Relaxed structures: MgCuP

One point defect at a time was put into MgCuP: P vacancy; Cu-on-P antisite; P-on-Cu antisite. The perfect cell has 24 atoms. Its lattice was held, and the atoms relaxed.

MgCuP (Pnma), relaxed in PBEsol (GPAW):
{"group": "Pnma", "cell": {"a": 6.471, "b": 3.821, "c": 7.056}, "sites": [["Cu", "4c", 0.1274, 0.25, 0.0608], ["Mg", "4c", 0.0293, 0.25, 0.6796], ["P", "4c", 0.2449, 0.75, 0.8778]]}

A neutral P vacancy in MgCuP (Pnma), 24-atom cell, relaxed in PBEsol (GPAW):
23
Lattice="3.8207 0 -6.471 3.8207 0 6.471 -3.8207 -7.0558 0" pbc="T T T"
Cu 2.866 -3.875 -4.108
Mg 2.866 -1.268 -3.389
Mg 1.059 -5.721 -3.001
Cu 0.965 -3.063 -2.419
P -0.955 -4.376 -1.657
P 0.924 -0.83 -1.554
P 4.807 -0.83 -1.554
Cu -0.955 -6.649 -0.87
Cu 2.866 -6.655 -0.748
Mg 2.866 -2.36 -0.377
Mg -0.955 -2.277 -0.162
Mg 0.983 -4.842 0.152
Mg 4.748 -4.842 0.152
Cu 0.98 -0.459 0.878
Cu 4.751 -0.459 0.878
P 2.866 -6.205 1.588
P -0.955 -6.148 1.585
P 1.003 -2.701 1.634
P 4.728 -2.701 1.634
Cu 2.866 -3.985 2.455
Mg 2.866 -1.253 3.017
Mg 0.852 -5.721 3.47
Cu 0.946 -3.063 4.052

A neutral Cu-on-P antisite in MgCuP (Pnma), 24-atom cell, spin-polarized, relaxed in PBEsol (GPAW):
24
Lattice="3.8207 0 -6.471 3.8207 0 6.471 -3.8207 -7.0558 0" pbc="T T T"
Cu 2.866 -3.911 -4.211
Mg 2.866 -1.334 -3.335
Mg 0.965 -5.761 -3.025
Cu 0.931 -3.053 -2.395
Cu 2.866 -4.398 -1.772
P -0.955 -4.37 -1.661
P 0.923 -0.832 -1.534
P 4.808 -0.832 -1.534
Cu -0.955 -6.633 -0.872
Cu 2.866 -6.619 -0.763
Mg 2.866 -2.277 -0.268
Mg -0.955 -2.265 -0.162
Mg 1.016 -4.823 0.124
Mg 4.715 -4.823 0.124
Cu 0.976 -0.453 0.884
Cu 4.755 -0.453 0.884
P 2.866 -6.255 1.626
P -0.955 -6.16 1.568
P 1 -2.693 1.66
P 4.731 -2.693 1.66
Cu 2.866 -3.983 2.43
Mg 2.866 -1.234 3.052
Mg 0.945 -5.761 3.447
Cu 0.979 -3.053 4.076

A neutral P-on-Cu antisite in MgCuP (Pnma), 24-atom cell, relaxed in PBEsol (GPAW):
24
Lattice="3.8207 0 -6.471 3.8207 0 6.471 -3.8207 -7.0558 0" pbc="T T T"
Cu 2.879 -4.021 -4.129
Mg 2.907 -1.341 -3.484
Mg 0.955 -5.729 -3.063
P 0.955 -2.402 -2.221
P -0.926 -4.441 -1.712
P 2.836 -4.441 -1.712
P 4.776 -0.896 -1.642
P 0.955 -0.519 -1.228
Cu -0.848 -6.613 -0.791
Cu 2.759 -6.613 -0.791
Mg -0.99 -2.306 -0.239
Mg 2.901 -2.306 -0.239
Mg 4.776 -4.916 0.073
Mg 0.955 -4.795 0.15
Cu 4.776 -0.543 0.83
Cu 0.955 -0.417 1.114
P 4.776 -2.836 1.511
P -0.884 -6.245 1.59
P 2.794 -6.245 1.59
P 0.955 -2.71 1.628
Cu 2.853 -4.021 2.342
Mg 2.824 -1.341 2.987
Mg 0.955 -5.797 3.388
Cu 0.955 -3.177 4.049
